Computed properties of La2MnZnAs2O2 (P-4m2)

The starting structure is a calculated one from the Open Quantum Materials Database.

PBEsol: plane-wave DFT (VASP), gave the structure
HSE06: hybrid DFT (VASP), at the PBEsol geometry
TM: meta-GGA DFT (VASP), at the PBEsol geometry

Computing times, on virtual CPUs of a shared Intel Xeon server
Method | k-points | One run
PBEsol (VASP) | 4×4×3 | not given
TM (VASP) | 4×4×3 | not given
HSE06 (VASP) | 6×6×4 | not given
PBEsol+DMFT (w2dynamics) | 8×8×4 | 8.3 min on 8 CPUs
One run is the wall time to compute the 16-atom cell from scratch, at fixed geometry with those k-points, plus any analysis of its bands, orbitals and charges, which differs between methods. HSE06 (VASP) takes its exact exchange from every second k-point along each axis. DMFT's k-points and times are for primitive cells, which can have fewer atoms, and one run covers its bands and all the iterations of its loop.

The formation energy's elemental references include antiferromagnetic fcc Mn. The anisotropy is the energy with the spins across an axis, as a mean over such directions, less that with them along it. Here that axis is the magnetic structure's main axis of symmetry. It is the spin-orbit part alone, with no dipolar or shape energy, for a perfectly ordered crystal at 0 K, from the magnetic force theorem on a finer k-mesh than the one listed (in the first method, 8×8×5). In tests on six insulators of Cr or Mn, PBEsol missed by up to 0.25 meV per magnetic atom, so a smaller value's sign is uncertain. TM is Tao and Mo's meta-GGA, which comes from an expansion of the density matrix. TM typically makes a semiconductor's gap 1.0 eV too narrow. Bulk La2MnZnAs2O2 was computed with one antiparallel order, which can lower its symmetry. At its relaxed geometry under PBEsol, the parallel order ends about 310 meV per magnetic atom higher, and no other order was tried.

{"space_group": "P-4m2 (No. 115)", "abc_angstrom": [4.042, 4.042, 8.919], "angles": [90, 90, 90], "sites": [["O", "1c", 0.5, 0.5, 0.5], ["O", "1d", 0, 0, 0.5], ["Mn", "1a", 0, 0, 0], ["Zn", "1b", 0.5, 0.5, 0], ["As", "2g", 0, 0.5, 0.1681], ["La", "2g", 0.5, 0, 0.3641]]}

Property | Method and value
Band gap (eV) | PBEsol gives 0.75, HSE06 gives 1.92, TM gives 0.85
Formation energy (eV/atom) | PBEsol gives −1.905
Volume per atom (Å³) | PBEsol gives 18.22
Magnetocrystalline anisotropy (positive for an easy axis), in meV/atom | PBEsol gives −0.019

In PBEsol the gap is indirect; the valence edge is mainly As p and Mn d. Dynamical mean-field theory (PBEsol+DMFT in w2dynamics; U = 6.8 eV and J = 0.76 eV on Mn d; a static U of 2 eV on As p and 8 eV on O p; no 4f states) describes the paramagnet at 600 K. Such results depend on U and J, and a gap is typically 0.6 eV off. The paramagnet is an insulator, whose states are 15% Mn d just below the gap and 29% just above. It has a gap of about 1.0 eV and unscreened d moments of up to 4.5 μB.